Computed properties of Cr8Ru5 (R-3m)

The starting structure is a calculated one from the Open Quantum Materials Database.

The geometry is from r2SCAN (our DFT code, 500 eV cutoff) under symmetry constraints. Single-point runs followed with the hybrid HSE06 (our DFT code). Values from PBEsol (our DFT code) and the machine-learned potential SevenNet-l3i5 follow a separate relaxation.

Computing times, on virtual CPUs of a shared AMD EPYC server
Method | k-points | One run
r2SCAN (our DFT code) | 8×8×8 | 91 s on 1 CPU
r2SCAN (VASP) | 8×8×8 | not given
PBEsol (our DFT code) | 8×8×8 | 62 s on 1 CPU
mBEEF (VASP) | 8×8×8 | not given
r2SCAN (our DFT code, second run) | 8×8×8 | 69 s on 1 CPU
HSE06 (our DFT code) | 8×8×8 | 68 s on 16 CPUs
SevenNet-l3i5 | n/a | under 1 s on 1 CPU
One run is the wall time to compute the 13-atom cell from scratch, at fixed geometry with those k-points, plus any analysis of its bands, orbitals and charges, which differs between methods.

The properties listed below are for a state with no moment on Cr. HSE06 tends to make a metal's bands too wide and its moments too large, so a GGA is often nearer to measurement. The density of states is a broadened average over interpolated bands, and can be 20% or more from the value at the Fermi level itself.

Formation energy (eV/atom): r2SCAN gives 0.273, PBEsol gives 0.101, SevenNet-l3i5 gives 0.032
Volume per atom (Å³): r2SCAN gives 12.41, PBEsol gives 12.25, SevenNet-l3i5 gives 12.97
Bulk modulus (GPa): PBEsol gives 294, SevenNet-l3i5 gives 227
Density of states within 0.4 eV of E_F (states/eV per atom): r2SCAN gives 0.96, HSE06 gives 0.70, PBEsol gives 1.01
Shear modulus (GPa): PBEsol gives 113, SevenNet-l3i5 gives 59
Debye temperature from elasticity (K): PBEsol gives 497, SevenNet-l3i5 gives 366
Highest phonon at Γ (cm⁻¹): PBEsol gives 404, SevenNet-l3i5 gives 319

It has no band gap in r2SCAN, and the states at the Fermi level are mainly Cr d and Ru d. It has none in HSE06 either.

At 0 K, PBEsol finds no imaginary vibration at the zone centre. In r2SCAN it is unstable against its elements.

data_Cr8Ru5
_symmetry_space_group_name_H-M 'R-3m'
_symmetry_Int_Tables_number 166
_cell_length_a 4.622
_cell_length_b 4.622
_cell_length_c 26.156
_cell_angle_alpha 90
_cell_angle_beta 90
_cell_angle_gamma 120
loop_
_atom_site_label
_atom_site_fract_x
_atom_site_fract_y
_atom_site_fract_z
Cr1 0 0 0.1667
Cr2 0.3384 0.1692 0.0783
Ru1 0 0 0
Ru2 0 0 0.3491
Ru3 0 0 0.4552